Relaxed structures: NbWS2Se2

Biaxial strain was applied to a sheet of NbWS2Se2 in its plane. Positive strain is tensile. Only the atoms relaxed in the strained cells.

A sheet of NbWS2Se2, +3% biaxial strain in its plane, relaxed in PBEsol (VASP):
6
Lattice="5.8919 0 0 0 3.3954 0 0 0 16.2691" pbc="T T F"
Se 1.008 1.698 6.549
Se 3.902 0 6.583
W 2.922 1.698 8.232
Nb 0.029 0 8.25
S 3.884 0 9.682
S 1.021 1.698 9.715

A sheet of NbWS2Se2, +4.5% biaxial strain in its plane, relaxed in PBEsol (VASP):
6
Lattice="5.9777 0 0 0 3.4448 0 0 0 16.2691" pbc="T T F"
Se 3.955 0 6.598
Se 1.026 1.722 6.566
W 2.966 1.722 8.233
Nb 0.029 0 8.254
S 3.936 0 9.665
S 1.039 1.722 9.696
